Relaxed structures: InGaO3

Biaxial strain was applied to InGaO3 in the (0001) plane. Positive strain is tensile. The atoms and the rest of the lattice relaxed, so that the only stress is the imposed one.

InGaO3 (R32), -2.4% biaxial strain in the (0001) plane, relaxed in PBE (VASP):
{"group": "R32", "cell": {"a": 5.216, "c": 14.433}, "sites": [["Ga", "6c", 0, 0, 0.1039], ["In", "6c", 0, 0, 0.3946], ["O", "9d", 0, 0.2794, 0], ["O", "9e", 0, 0.6757, 0.5]]}

InGaO3 (R32), -1.2% biaxial strain in the (0001) plane, relaxed in PBE (VASP):
{"group": "R32", "cell": {"a": 5.281, "c": 14.275}, "sites": [["Ga", "6c", 0, 0, 0.1046], ["In", "6c", 0, 0, 0.3934], ["O", "9d", 0, 0.2789, 0], ["O", "9e", 0, 0.6764, 0.5]]}

InGaO3 (R32), +1.2% biaxial strain in the (0001) plane, relaxed in PBE (VASP):
{"group": "R32", "cell": {"a": 5.409, "c": 13.98}, "sites": [["Ga", "6c", 0, 0, 0.1058], ["In", "6c", 0, 0, 0.3911], ["O", "9d", 0, 0.2783, 0], ["O", "9e", 0, 0.6773, 0.5]]}

InGaO3 (R32), +2.4% biaxial strain in the (0001) plane, relaxed in PBE (VASP):
{"group": "R32", "cell": {"a": 5.473, "c": 13.842}, "sites": [["Ga", "6c", 0, 0, 0.1062], ["In", "6c", 0, 0, 0.39], ["O", "9d", 0, 0.2781, 0], ["O", "9e", 0, 0.6776, 0.5]]}

InGaO3 (R32), +2.4% biaxial strain in the (0001) plane, other dimensions held, relaxed in PBE (VASP):
{"group": "R32", "cell": {"a": 5.473, "c": 14.124}, "sites": [["Ga", "6c", 0, 0, 0.1054], ["In", "6c", 0, 0, 0.3912], ["O", "9d", 0, 0.2785, 0], ["O", "9e", 0, 0.6777, 0.5]]}
